LaPt5As (P4/mmm)

This crystal was modelled from YPt5As (P4/mmm) by replacing Y by La.

We optimised the atoms and lattice with plane-wave r2SCAN in VASP, keeping the symmetry. We then ran the hybrid HSE06 (VASP) on the result. For comparison we relaxed it with PBEsol (VASP) and the machine-learned potential PET-OMat-S.

Computing times, on virtual CPUs of a shared Intel Xeon server
Method | k-points | One run
r2SCAN (VASP) | 9×9×5 | 4.2 min on 1 CPU
PBEsol (VASP) | 9×9×5 | 2.3 min on 1 CPU
LAK (VASP) | 9×9×5 | 6.3 min on 1 CPU
OFR2 (VASP) | 9×9×5 | 2.5 min on 1 CPU
HSE06 (VASP) | 8×8×4 | 21 min on 16 CPUs
PET-OMat-S | n/a | under 1 s on 1 CPU
One run is the wall time to compute the 7-atom cell from scratch, at fixed geometry with those k-points, plus any analysis of its bands, orbitals and charges, which differs between methods. HSE06 (VASP) takes its exact exchange from every second k-point along each axis.

r2SCAN: This metal's shear constants change too much with the k-mesh or smearing to give. HSE06 tends to make a metal's bands too wide and its moments too large, so a GGA is often nearer to measurement. The density of states is a broadened average over interpolated bands, and can be 20% or more from the value at the Fermi level itself.

The crystal is tetragonal (P4/mmm). Its primitive cell in extended XYZ format, in Å:
7
Lattice="4.138 0 0 0 4.138 0 0 0 7.3461" pbc="T T T"
As 2.069 2.069 3.673
La 0 0 0
Pt 2.069 2.069 0
Pt 0 2.069 2.187
Pt 0 2.069 5.159
Pt 2.069 0 2.187
Pt 2.069 0 5.159

Property | r2SCAN | HSE06 | PBEsol | PET-OMat-S
Formation energy (eV/atom) | −0.641 | n/a | −0.571 | −0.586
Volume per atom (Å³) | 17.97 | n/a | 17.51 | 18.27
Bulk modulus (GPa) | 170 | n/a | 181 | 151
Density of states at E_F (states/eV per atom) | 0.37 | 0.30 | 0.36 | n/a
Shear modulus (GPa) | n/a | n/a | 41 | 35
Debye temperature from elasticity (K) | n/a | n/a | 207 | 193
Highest phonon at Γ (cm⁻¹) | n/a | n/a | 229 | 206

It has no band gap in r2SCAN, and the states at the Fermi level are mainly Pt d. It has none in HSE06 either.

At 0 K, PBEsol finds no imaginary vibration at the zone centre.